Relaxed structures: MnFeP2Te6

Sheets with different numbers of (0001) layers were taken from layered MnFeP2Te6, stacked as in the bulk. Each sheet stands free in vacuum, and its atoms and in-plane lattice relaxed.

A sheet of MnFeP2Te6 (R3), 1 layer, spin-polarized, relaxed in rVV10:
10
Lattice="6.85 0 0 -3.425 5.9323 0 0 0 16.0325" pbc="T T F"
Te 4.808 0.264 6.424
Te 1.25 1.636 6.424
Te 4.217 4.032 6.424
P 0 3.955 6.899
Fe 0 0 8.018
Mn 3.425 1.977 8.018
P 0 3.955 9.136
Te 2.042 0.264 9.611
Te 5.6 1.636 9.611
Te 2.633 4.032 9.611

A sheet of MnFeP2Te6 (R3), 2 layers, spin-polarized, relaxed in rVV10:
20
Lattice="6.902 0 0 -3.451 5.9773 0 0 0 22.1407" pbc="T T F"
Te 4.893 0.352 6.402
Te 1.309 1.564 6.402
Te 4.151 4.061 6.402
P 0 3.985 6.539
Mn 3.451 1.992 7.97
Fe 0 0 8.063
P 0 3.985 8.753
Te 2.135 0.145 9.52
Te 5.709 1.777 9.52
Te 2.509 4.055 9.52
Te 4.397 0.066 12.615
Te 1.31 2.137 12.615
Te 4.647 3.775 12.615
P 0 0 13.391
Fe 3.451 1.992 14.055
Mn 0 3.985 14.197
P 0 0 15.612
Te 2.748 0.094 15.749
Te 5.447 2.333 15.749
Te 2.158 3.55 15.749
